Relaxed structures: CuCrO2

A uniaxial stress strained CuCrO2 along [001]. Positive strain is tensile. The atoms and the rest of the lattice relaxed, so that the only stress is the imposed one.

CuCrO2 (C2/m), +0.8% uniaxial strain along [001], spin-polarized, relaxed in PBEsol (VASP):
{"group": "C2/m", "cell": {"a": 4.921, "b": 2.952, "c": 6.005, "beta": 105.63}, "sites": [["Cr", "2d", 0, 0.5, 0.5], ["Cu", "2a", 0, 0, 0], ["O", "4i", 0.1009, 0, 0.319]]}

CuCrO2 (C2/m), +1.6% uniaxial strain along [001], spin-polarized, relaxed in PBEsol (VASP):
{"group": "C2/m", "cell": {"a": 4.91, "b": 2.944, "c": 6.051, "beta": 106.22}, "sites": [["Cr", "2d", 0, 0.5, 0.5], ["Cu", "2a", 0, 0, 0], ["O", "4i", 0.0982, 0, 0.3186]]}

CuCrO2 (C2/m), +2.4% uniaxial strain along [001], spin-polarized, relaxed in PBEsol (VASP):
{"group": "C2/m", "cell": {"a": 4.9, "b": 2.937, "c": 6.098, "beta": 106.81}, "sites": [["Cr", "2d", 0, 0.5, 0.5], ["Cu", "2a", 0, 0, 0], ["O", "4i", 0.0954, 0, 0.318]]}

CuCrO2 (C2/m), +2.4% uniaxial strain along [001], other dimensions held, spin-polarized, relaxed in PBEsol (VASP):
{"group": "C2/m", "cell": {"a": 4.938, "b": 2.959, "c": 6.105, "beta": 105.43}, "sites": [["Cr", "2d", 0, 0.5, 0.5], ["Cu", "2a", 0, 0, 0], ["O", "4i", 0.1011, 0, 0.319]]}
